Relaxed structures: Hf4AuC2S

In Hf4AuC2S, one C atom in 8 was replaced by B or N. All runs used one cell of 32 atoms, in which the atoms and the lattice relaxed.

Hf4AuC2S (P-6m2), relaxed in r2SCAN:
{"group": "P-6m2", "cell": {"a": 3.333, "c": 13.001}, "sites": [["Au", "1a", 0, 0, 0], ["C", "2i", "2/3", "1/3", 0.267], ["Hf", "2g", 0, 0, 0.3608], ["Hf", "2h", "1/3", "2/3", 0.1704], ["S", "1d", "1/3", "2/3", 0.5]]}

B substituting for C in Hf4AuC2S (P-6m2), 1 in 8, relaxed in r2SCAN:
{"group": "P3m1", "cell": {"a": 6.695, "c": 12.983}, "sites": [["Au", "1c", "2/3", "1/3", 0.9979], ["Au", "3d", 0.1673, 0.3346, 0.0001], ["B", "1a", 0, 0, 0.2669], ["C", "1a", 0, 0, 0.7329], ["C", "3d", 0.0002, 0.5001, 0.7332], ["C", "3d", 0.0003, 0.5002, 0.2673], ["Hf", "1b", "1/3", "2/3", 0.1705], ["Hf", "1b", "1/3", "2/3", 0.8298], ["Hf", "1c", "2/3", "1/3", 0.3602], ["Hf", "1c", "2/3", "1/3", 0.6398], ["Hf", "3d", 0.1667, 0.3334, 0.6397], ["Hf", "3d", 0.1676, 0.3352, 0.3618], ["Hf", "3d", 0.3331, 0.1665, 0.8297], ["Hf", "3d", 0.3384, 0.1692, 0.1677], ["S", "1b", "1/3", "2/3", 0.5015], ["S", "3d", 0.3344, 0.1672, 0.5008]]}

B substituting for C in Hf4AuC2S (P-6m2), 1 in 8, relaxed in PBEsol:
{"group": "P3m1", "cell": {"a": 6.628, "c": 12.923}, "sites": [["Au", "1c", "2/3", "1/3", 0.9979], ["Au", "3d", 0.1673, 0.3346, 0.0001], ["B", "1a", 0, 0, 0.2666], ["C", "1a", 0, 0, 0.7336], ["C", "3d", 0.0002, 0.5001, 0.2665], ["C", "3d", 0.0003, 0.5001, 0.7337], ["Hf", "1b", "1/3", "2/3", 0.1709], ["Hf", "1b", "1/3", "2/3", 0.8297], ["Hf", "1c", "2/3", "1/3", 0.3613], ["Hf", "1c", "2/3", "1/3", 0.6387], ["Hf", "3d", 0.1666, 0.3333, 0.6386], ["Hf", "3d", 0.1681, 0.3361, 0.363], ["Hf", "3d", 0.3332, 0.1666, 0.8295], ["Hf", "3d", 0.3387, 0.1693, 0.1679], ["S", "1b", "1/3", "2/3", 0.5015], ["S", "3d", 0.3343, 0.1672, 0.5006]]}

N substituting for C in Hf4AuC2S (P-6m2), 1 in 8, relaxed in r2SCAN:
{"group": "P3m1", "cell": {"a": 6.65, "c": 13.005}, "sites": [["Au", "1c", "2/3", "1/3", 0.0019], ["Au", "3d", 0.1654, 0.3308, 0.0004], ["C", "1a", 0, 0, 0.7333], ["C", "3d", 0, 0.5, 0.7331], ["C", "3d", 0.5001, 0.0003, 0.2666], ["Hf", "1b", "1/3", "2/3", 0.1699], ["Hf", "1b", "1/3", "2/3", 0.8297], ["Hf", "1c", "2/3", "1/3", 0.3615], ["Hf", "1c", "2/3", "1/3", 0.639], ["Hf", "3d", 0.1666, 0.3331, 0.6391], ["Hf", "3d", 0.1672, 0.3344, 0.3604], ["Hf", "3d", 0.334, 0.167, 0.8294], ["Hf", "3d", 0.3346, 0.1673, 0.1714], ["N", "1a", 0, 0, 0.2664], ["S", "1b", "1/3", "2/3", 0.4985], ["S", "3d", 0.3322, 0.1661, 0.4995]]}

N substituting for C in Hf4AuC2S (P-6m2), 1 in 8, relaxed in PBEsol:
{"group": "P3m1", "cell": {"a": 6.583, "c": 12.947}, "sites": [["Au", "1c", "2/3", "1/3", 0.002], ["Au", "3d", 0.1654, 0.3308, 0.0003], ["C", "1a", 0, 0, 0.7338], ["C", "3d", 0, 0.5, 0.7337], ["C", "3d", 0.5001, 0.0001, 0.2662], ["Hf", "1b", "1/3", "2/3", 0.1699], ["Hf", "1b", "1/3", "2/3", 0.8296], ["Hf", "1c", "2/3", "1/3", 0.3624], ["Hf", "1c", "2/3", "1/3", 0.638], ["Hf", "3d", 0.1667, 0.3333, 0.6381], ["Hf", "3d", 0.1667, 0.3335, 0.3614], ["Hf", "3d", 0.3338, 0.1669, 0.8293], ["Hf", "3d", 0.3342, 0.1671, 0.1715], ["N", "1a", 0, 0, 0.2653], ["S", "1b", "1/3", "2/3", 0.4986], ["S", "3d", 0.3323, 0.1662, 0.4997]]}
